Relaxed structures: HfReS2Se2

Biaxial strain was applied to HfReS2Se2 in the (0001) plane. Positive strain is tensile. The atoms and the rest of the lattice relaxed, so that the only stress is the imposed one.

HfReS2Se2 (P3m1), -1.5% biaxial strain in the (0001) plane, relaxed in PBE+D3(BJ) (VASP):
{"group": "P3m1", "cell": {"a": 3.379, "c": 12.108}, "sites": [["Hf", "1a", 0, 0, 0.2427], ["Re", "1c", "2/3", "1/3", 0.7464], ["S", "1a", 0, 0, 0.6306], ["S", "1c", "2/3", "1/3", 0.1124], ["Se", "1a", 0, 0, 0.879], ["Se", "1c", "2/3", "1/3", 0.389]]}

HfReS2Se2 (P3m1), +1.5% biaxial strain in the (0001) plane, relaxed in PBE+D3(BJ) (VASP):
{"group": "P3m1", "cell": {"a": 3.482, "c": 12.034}, "sites": [["Hf", "1a", 0, 0, 0.2427], ["Re", "1c", "2/3", "1/3", 0.7463], ["S", "1a", 0, 0, 0.6329], ["S", "1c", "2/3", "1/3", 0.1145], ["Se", "1a", 0, 0, 0.8761], ["Se", "1c", "2/3", "1/3", 0.3875]]}

HfReS2Se2 (P3m1), +3% biaxial strain in the (0001) plane, relaxed in PBE+D3(BJ) (VASP):
{"group": "P3m1", "cell": {"a": 3.534, "c": 11.984}, "sites": [["Hf", "1a", 0, 0, 0.2427], ["Re", "1c", "2/3", "1/3", 0.7463], ["S", "1a", 0, 0, 0.6336], ["S", "1c", "2/3", "1/3", 0.1153], ["Se", "1a", 0, 0, 0.8751], ["Se", "1c", "2/3", "1/3", 0.387]]}

HfReS2Se2 (P3m1), +3% biaxial strain in the (0001) plane, other dimensions held, relaxed in PBE+D3(BJ) (VASP):
{"group": "P3m1", "cell": {"a": 3.534, "c": 12.078}, "sites": [["Hf", "1a", 0, 0, 0.2426], ["Re", "1c", "2/3", "1/3", 0.7464], ["S", "1a", 0, 0, 0.6346], ["S", "1c", "2/3", "1/3", 0.1161], ["Se", "1a", 0, 0, 0.8744], ["Se", "1c", "2/3", "1/3", 0.386]]}
